Relaxed structures: GaAl3PSb2As

In GaAl3PSb2As, every Al atom was replaced by B or In. Each began in the structure of GaAl3PSb2As, and the atoms and the lattice relaxed within its symmetry.

GaAl3PSb2As (Pm), relaxed in r2SCAN+D3(BJ)-ATM (our DFT code):
{"group": "Pm", "cell": {"a": 6.786, "b": 4.116, "c": 7.141, "beta": 90.06}, "sites": [["Al", "1a", 0.4891, 0, 0.8547], ["Al", "1b", 0.0144, 0.5, 0.6834], ["Al", "1b", 0.5166, 0.5, 0.3092], ["As", "1a", 0.1255, 0, 0.8414], ["Ga", "1a", 0.9761, 0, 0.154], ["P", "1a", 0.624, 0, 0.1621], ["Sb", "1b", 0.1249, 0.5, 0.3281], ["Sb", "1b", 0.6254, 0.5, 0.6672]]}

GaAl3PSb2As (Pm), relaxed in LDA (CP2K):
{"group": "Pm", "cell": {"a": 6.739, "b": 4.091, "c": 7.089, "beta": 90.03}, "sites": [["Al", "1a", 0.49, 0, 0.8544], ["Al", "1b", 0.0142, 0.5, 0.6825], ["Al", "1b", 0.516, 0.5, 0.3099], ["As", "1a", 0.1257, 0, 0.841], ["Ga", "1a", 0.9762, 0, 0.1543], ["P", "1a", 0.6239, 0, 0.1626], ["Sb", "1b", 0.1246, 0.5, 0.3278], ["Sb", "1b", 0.6254, 0.5, 0.6675]]}

GaB3PSb2As (Pm), relaxed in PBEsol (our DFT code):
{"group": "Pm", "cell": {"a": 6.071, "b": 3.508, "c": 6.398, "beta": 90.19}, "sites": [["As", "1a", 0.1449, 0, 0.8195], ["B", "1a", 0.4915, 0, 0.8543], ["B", "1b", 0.0213, 0.5, 0.6842], ["B", "1b", 0.5126, 0.5, 0.3129], ["Ga", "1a", 0.959, 0, 0.1413], ["P", "1a", 0.5828, 0, 0.1553], ["Sb", "1b", 0.1452, 0.5, 0.3615], ["Sb", "1b", 0.6386, 0.5, 0.671]]}

GaB3PSb2As (Pm), relaxed in LDA (CP2K):
{"group": "Pm", "cell": {"a": 6.03, "b": 3.517, "c": 6.32, "beta": 90.2}, "sites": [["As", "1a", 0.1439, 0, 0.8191], ["B", "1a", 0.4919, 0, 0.853], ["B", "1b", 0.0213, 0.5, 0.6834], ["B", "1b", 0.5112, 0.5, 0.313], ["Ga", "1a", 0.961, 0, 0.1443], ["P", "1a", 0.5842, 0, 0.1562], ["Sb", "1b", 0.1439, 0.5, 0.3593], ["Sb", "1b", 0.6385, 0.5, 0.6716]]}

GaIn3PSb2As (Pm), relaxed in PBEsol (our DFT code):
{"group": "Pm", "cell": {"a": 7.103, "b": 4.337, "c": 7.523, "beta": 90.19}, "sites": [["As", "1a", 0.1195, 0, 0.1451], ["Ga", "1a", 0.978, 0, 0.8456], ["In", "1a", 0.4909, 0, 0.1414], ["In", "1b", 0.0152, 0.5, 0.321], ["In", "1b", 0.5137, 0.5, 0.6916], ["P", "1a", 0.6419, 0, 0.835], ["Sb", "1b", 0.1153, 0.5, 0.686], ["Sb", "1b", 0.6215, 0.5, 0.3343]]}

GaIn3PSb2As (Pm), relaxed in r2SCAN+D3(BJ)-ATM (our DFT code):
{"group": "Pm", "cell": {"a": 7.106, "b": 4.339, "c": 7.52, "beta": 90.19}, "sites": [["As", "1a", 0.1192, 0, 0.145], ["Ga", "1a", 0.9785, 0, 0.8454], ["In", "1a", 0.4907, 0, 0.1421], ["In", "1b", 0.0143, 0.5, 0.3205], ["In", "1b", 0.5142, 0.5, 0.6917], ["P", "1a", 0.6425, 0, 0.8355], ["Sb", "1b", 0.1156, 0.5, 0.6858], ["Sb", "1b", 0.6211, 0.5, 0.3341]]}

GaIn3PSb2As (Pm), relaxed in LDA (CP2K):
{"group": "Pm", "cell": {"a": 7.056, "b": 4.303, "c": 7.461, "beta": 90.16}, "sites": [["As", "1a", 0.1197, 0, 0.1454], ["Ga", "1a", 0.9786, 0, 0.8452], ["In", "1a", 0.4912, 0, 0.1418], ["In", "1b", 0.0145, 0.5, 0.3216], ["In", "1b", 0.513, 0.5, 0.6911], ["P", "1a", 0.6422, 0, 0.8348], ["Sb", "1b", 0.1154, 0.5, 0.686], ["Sb", "1b", 0.6215, 0.5, 0.3341]]}
